Tetragonal K2NaHfOF5 from first principles

This crystal was derived from K2NaTiOF5 (I4mm) by replacing Ti by Hf.

How was it computed?
Structure relaxed by HSE06 in the program VASP. Relaxed separately: r2SCAN (VASP) and the machine-learned potential SevenNet-l3i5.

Computing times, on virtual CPUs of a shared Intel Xeon server
Method | k-points | One run
HSE06 (VASP) | 3×3×3 | 8.8 min on 8 CPUs
r2SCAN (VASP) | 6×6×6 | 6.9 min on 2 CPUs
SCAN (VASP) | 6×6×6 | 8.8 min on 2 CPUs
SCAN+rVV10 (VASP) | 6×6×6 | 9.3 min on 2 CPUs
DD-PBE0 (VASP) | 4×4×4 | 20 min on 16 CPUs
HSE06+BSE (VASP) | 5×5×5 | 11 min on 16 CPUs
SevenNet-l3i5 | n/a | under 1 s on 1 CPU
One run is the wall time to compute the 10-atom cell from scratch, at fixed geometry with those k-points, plus any analysis of its bands, orbitals and charges, which differs between methods. One run of DD-PBE0 (VASP) leaves out the run for its permittivity. Semilocal runs correct the energies, forces and stresses of HSE06 (VASP) for a coarse k-mesh, and a single run's time leaves them out. The time of a method with +BSE in its name includes its semilocal bands and screening, but not the run whose gap it borrows.

A machine-learned potential finds that this structure, once disturbed, distorts and gains at least 8 meV per atom. The HSE06 k-mesh is coarse, which can put its gap about 0.05 eV off.

Where are the atoms?
The crystal is tetragonal (I4mm). Its primitive cell in extended XYZ format, in Å:
10
Lattice="-3.021 3.021 4.3757 3.021 -3.021 4.3757 3.021 3.021 -4.3757" pbc="T T T"
O 0 0 8.548
F 0 0 4.508
F 1.425 1.425 6.466
F -1.425 1.425 6.466
F 1.596 1.596 2.09
F 1.425 -1.425 6.466
Na 0 0 2.102
K 0 3.021 0.089
K 3.021 0 0.089
Hf 0 0 6.695

What does the calculation predict?
Property | Method and value
Band gap (eV) | HSE06 gives 6.45, r2SCAN gives 5.60
Formation energy (eV/atom) | HSE06 gives −3.276, r2SCAN gives −3.428, SevenNet-l3i5 gives −3.189
Volume per atom (Å³) | HSE06 gives 15.97, r2SCAN gives 15.43, SevenNet-l3i5 gives 16.57
Harmonic-mean electron mass (m_e) | r2SCAN gives 0.554
Harmonic-mean hole mass (m_e) | r2SCAN gives 3.69

In HSE06 the gap is direct; the valence edge is mainly O p; the conduction edge is mainly K s and F s. The hybrid DD-PBE0 in the program VASP disagrees on the band gap, giving 9.13 eV. Excitons were added by the Bethe-Salpeter equation (HSE06+BSE, in VASP), on PBEsol bands moved rigidly to the gap of HSE06. In tests, such excitons' binding energies lay up to 35% above those of published calculations. The ions are held still. In a polar crystal their screening weakens the real binding, at times severalfold if it is well under 1 eV. The equation's k-mesh and limited bands can put its refractive index 5% off, or 10% near the absorption edge. HSE06's gap is often 1 to 3 eV too narrow in a wide-gap crystal, and about 1 eV in a thin film, which puts the excitons too low by as much, and an index up to 15% too high. In HSE06+BSE, the lowest direct exciton's binding energy is 2.29 eV, the lowest bright exciton's energy is 5.17 eV and the mean refractive index at 589 nm is 1.56. The binding energy counts from the smallest direct gap, and that exciton is dark or weak.

What is known of its stability?
At 0 K, SevenNet-l3i5 finds it unstable, with imaginary vibration at the zone centre (down to 71i cm⁻¹).